Magnetic moments of Pr5Mn19B2C4 (P6/mmm)

The starting structure is that of Nd5Co19B6 (P6/mmm), with Nd replaced by Pr, Co replaced by Mn, and the B on one of its sites replaced by C.

Method
VASP relaxed the atoms and the lattice in PBE, with PBE PAW potentials (B, C, Mn_pv, Pr_3), a 520 eV cutoff, Gaussian smearing of 0.1 eV and 6×6×2 k-points along the computed cell's own vectors. The spins are collinear and spin–orbit coupling is left out, so no moment has an orbital part. An atom's moment is the part within a sphere round it, so the atoms' moments needn't add up to the cell's. In a test, such moments on V to Ni lay typically 0.2 to 0.4 μB from measured ordered moments.

Computing times, on virtual CPUs of a shared Intel Xeon server
Method | k-points | Work | Runs | Total CPU time
PBE (VASP) | 6×6×2 | 1 cell of 30 atoms, relaxed | 2 | 4.7 h
A total includes any relaxation, mostly from another method's geometry, and further runs for band edges, spin states, other properties or references, whose cells and meshes can differ.

The 4f electrons of Pr are frozen in the core, as in Pr³⁺, so no computed moment includes theirs. By Hund's rules the free ion has 3.2 μB, from spin and orbit together, and a crystal's field can lower that. The PBE formation energy is against the pure elements, each relaxed by the same method, and has no fitted corrections. In a test on known compounds, such values lay typically 0.05 eV per atom from measured enthalpies, and over 0.18 in one case of ten.

Structure
The crystal is hexagonal, P6/mmm (No. 191), with a = 5.234 Å, c = 16.629 Å. These and the sites are of the conventional cell, and the computed one has 30 atoms.

Element | Site | Position | Spin moment in PBE, without the 4f electrons of Pr (μB)
B | 2d | 1/3, 2/3, 1/2 | −0.14
C | 4h | 1/3, 2/3, 0.0864 | −0.09
Mn | 6i | 0, 1/2, 0.4097 | 1.68
Mn | 4h | 1/3, 2/3, 0.2897 | 1.79
Mn | 6i | 0, 1/2, 0.1665 | 1.51
Mn | 3f | 0, 1/2, 0 | 1.52
Pr | 2e | 0, 0, 0.2917 | −0.12
Pr | 2e | 0, 0, 0.0911 | −0.08
Pr | 1b | 0, 0, 1/2 | −0.08

Results
Property | Method and value
Net spin moment of the 30-atom cell, without the 4f electrons of Pr | PBE gives 29.83 μB
Formation energy | PBE gives 0.072 eV/atom
Volume | PBE gives 13.15 Å³ per atom

In PBE the state given has parallel spins, and no gap or one of under 0.1 eV. Its spins started with sizes of 4 μB on Mn. The crystal was relaxed from a start with parallel spins. No other order was tried, so the true one is left open. The relaxation kept the symmetry of the atoms and their starting spins. Any distortions of under 0.02 Å were then averaged out.

As the formation energy is positive, the crystal is unstable against its elements in this method.